Relaxed structures: Sc3AlN4

In Sc3AlN4, every Sc atom was replaced by Ga or In. Each began in the structure of Sc3AlN4, and the atoms and the lattice relaxed within its symmetry.

Sc3AlN4 (P-43m), relaxed in PBEsol (VASP):
{"group": "P-43m", "cell": {"a": 4.733}, "sites": [["Al", "1a", 0, 0, 0], ["N", "4e", 0.237, 0.237, 0.763], ["Sc", "3c", 0, 0.5, 0.5]]}

Sc3AlN4 (P-43m), relaxed in LAK (VASP):
{"group": "P-43m", "cell": {"a": 4.791}, "sites": [["Al", "1a", 0, 0, 0], ["N", "4e", 0.2351, 0.2351, 0.7649], ["Sc", "3c", 0, 0.5, 0.5]]}

AlGa3N4 (P-43m), relaxed in LAK (VASP):
{"group": "P-43m", "cell": {"a": 4.504}, "sites": [["Al", "1a", 0, 0, 0], ["Ga", "3c", 0, 0.5, 0.5], ["N", "4e", 0.2436, 0.2436, 0.7564]]}

AlIn3N4 (P-43m), relaxed in PBEsol (VASP):
{"group": "P-43m", "cell": {"a": 4.828}, "sites": [["Al", "1a", 0, 0, 0], ["In", "3c", 0, 0.5, 0.5], ["N", "4e", 0.2294, 0.2294, 0.7706]]}

AlIn3N4 (P-43m), relaxed in LAK (VASP):
{"group": "P-43m", "cell": {"a": 4.883}, "sites": [["Al", "1a", 0, 0, 0], ["In", "3c", 0, 0.5, 0.5], ["N", "4e", 0.2281, 0.2281, 0.7719]]}

AlGa3N4 (P-43m), held on the lattice of Sc3AlN4, relaxed in PBEsol (VASP):
{"group": "P-43m", "cell": {"a": 4.733}, "sites": [["Al", "1a", 0, 0, 0], ["Ga", "3c", 0, 0.5, 0.5], ["N", "4e", 0.2448, 0.2448, 0.7552]]}

AlGa3N4 (P-43m), held on the lattice of Sc3AlN4, relaxed in LAK (VASP):
{"group": "P-43m", "cell": {"a": 4.791}, "sites": [["Al", "1a", 0, 0, 0], ["Ga", "3c", 0, 0.5, 0.5], ["N", "4e", 0.2434, 0.2434, 0.7566]]}
